Relaxed structures: Pr2O3

In Pr2O3, every Pr atom was replaced by La, Nd, Eu or Gd. Each began in the structure of Pr2O3, and the atoms and the lattice relaxed within its symmetry.

Nd2O3 (P-3m1), spin-polarized, relaxed in r2SCAN (VASP):
{"group": "P-3m1", "cell": {"a": 3.822, "c": 5.985}, "sites": [["Nd", "2d", "1/3", "2/3", 0.2468], ["O", "1a", 0, 0, 0], ["O", "2d", "1/3", "2/3", 0.6453]]}

Eu2O3 (P-3m1), held on the lattice of Pr2O3, spin-polarized, relaxed in PBEsol (VASP):
{"group": "P-3m1", "cell": {"a": 3.78, "c": 5.858}, "sites": [["Eu", "2d", "1/3", "2/3", 0.2453], ["O", "1a", 0, 0, 0], ["O", "2d", "1/3", "2/3", 0.6486]]}

Eu2O3 (P-3m1), held on the lattice of Pr2O3, spin-polarized, relaxed in r2SCAN (VASP):
{"group": "P-3m1", "cell": {"a": 3.851, "c": 5.932}, "sites": [["Eu", "2d", "1/3", "2/3", 0.2469], ["O", "1a", 0, 0, 0], ["O", "2d", "1/3", "2/3", 0.6496]]}
